Computed properties of HfZrTi4N6 (Cm)

HfZrTi4N6 was modelled from HfTi2N3 (C2/m; itself made from TiN by substitution) by replacing 50% of the Hf by Zr in an ordered pattern.

How was it computed?
Structure relaxed by r2SCAN in the program VASP. Relaxed separately: PBEsol (Quantum ESPRESSO) and the machine-learned potential MACE-MPA-0.

Computing times, on virtual CPUs of a shared Intel Xeon server
Method | k-points | One run
r2SCAN (VASP) | 9×9×6 | not given
PBEsol (Quantum ESPRESSO) | 9×9×6 | 6.6 min on 16 CPUs
MS2 (VASP) | 9×9×6 | not given
MACE-MPA-0 | n/a | under 1 s on 1 CPU
One run is the wall time to compute the 12-atom cell from scratch, at fixed geometry with those k-points, plus any analysis of its bands, orbitals and charges, which differs between methods.

The density of states is a broadened average over interpolated bands, and can be 20% or more from the value at the Fermi level itself.

Where are the atoms?
The crystal is monoclinic (Cm). Its primitive cell in POSCAR format:
HfZrTi4N6
1.0
-1.5232 4.6246 -2.1835
-1.5232 4.6246 2.1835
6.1716 0.0015 0
N Ti Zr Hf
6 4 1 1
Direct
0.5044 0.5044 0.745
0.8349 0.8349 0.916
0.1626 0.1626 0.0867
0.5005 0.5005 0.2569
0.8338 0.8338 0.4193
0.1636 0.1636 0.5759
0.6619 0.6619 0.578
0.9937 0.9937 0.7351
0.0055 0.0055 0.2655
0.3397 0.3397 0.4234
0.3319 0.3319 0.9088
0.6677 0.6677 0.0895

What does the calculation predict?
Formation energy (eV/atom): r2SCAN gives −1.952, PBEsol gives −1.933, MACE-MPA-0 gives −1.746
Volume per atom (Å³): r2SCAN gives 10.39, PBEsol gives 10.15, MACE-MPA-0 gives 10.48
Bulk modulus (GPa): MACE-MPA-0 gives 244
Density of states within 0.4 eV of E_F (states/eV per atom): r2SCAN gives 0.39, PBEsol gives 0.39

It has no band gap in r2SCAN, and the states at the Fermi level are mainly Ti d.

What is known of its stability?
At 0 K, MACE-MPA-0 finds no imaginary vibration in a supercell of 48 atoms.